Relaxed structures: MoO2

In MoO2, every O atom was replaced by S or Se. Each began in the structure of MoO2, and the atoms and the lattice relaxed within its symmetry.

MoO2 (P42/mnm), spin-polarized, relaxed in WC (GPAW) (doubtful: the cells may be in different spin or electronic states, so their differences needn't come from the stated change):
{"group": "P4_2/mnm", "cell": {"a": 4.618, "c": 3.161}, "sites": [["Mo", "2a", 0, 0, 0], ["O", "4f", 0.1952, 0.8048, 0.5]]}

MoS2 (P42/mnm), unstable to distortion according to a learned potential, relaxed in WC (GPAW):
{"group": "P4_2/mnm", "cell": {"a": 5.83, "c": 3.18}, "sites": [["Mo", "2a", 0, 0, 0], ["S", "4f", 0.2142, 0.7858, 0.5]]}

MoS2 (P42/mnm), unstable to distortion according to a learned potential, relaxed in HSE06 (our DFT code):
{"group": "P4_2/mnm", "cell": {"a": 5.819, "c": 3.18}, "sites": [["Mo", "2a", 0, 0, 0], ["S", "4f", 0.2151, 0.7849, 0.5]]}

MoS2 (P42/mnm), unstable to distortion according to a learned potential, relaxed in LDA (CP2K):
{"group": "P4_2/mnm", "cell": {"a": 5.781, "c": 3.18}, "sites": [["Mo", "2a", 0, 0, 0], ["S", "4f", 0.2138, 0.7862, 0.5]]}

MoSe2 (P42/mnm), unstable to distortion according to a learned potential, relaxed in WC (GPAW):
{"group": "P4_2/mnm", "cell": {"a": 6.15, "c": 3.313}, "sites": [["Mo", "2a", 0, 0, 0], ["Se", "4f", 0.2153, 0.7847, 0.5]]}

MoSe2 (P42/mnm), unstable to distortion according to a learned potential, relaxed in TM (VASP):
{"group": "P4_2/mnm", "cell": {"a": 6.186, "c": 3.301}, "sites": [["Mo", "2a", 0, 0, 0], ["Se", "4f", 0.216, 0.784, 0.5]]}

MoSe2 (P42/mnm), unstable to distortion according to a learned potential, relaxed in HSE06 (our DFT code):
{"group": "P4_2/mnm", "cell": {"a": 6.142, "c": 3.309}, "sites": [["Mo", "2a", 0, 0, 0], ["Se", "4f", 0.216, 0.784, 0.5]]}

MoSe2 (P42/mnm), unstable to distortion according to a learned potential, relaxed in LDA (SIESTA):
{"group": "P4_2/mnm", "cell": {"a": 6.149, "c": 3.327}, "sites": [["Mo", "2a", 0, 0, 0], ["Se", "4f", 0.2151, 0.7849, 0.5]]}
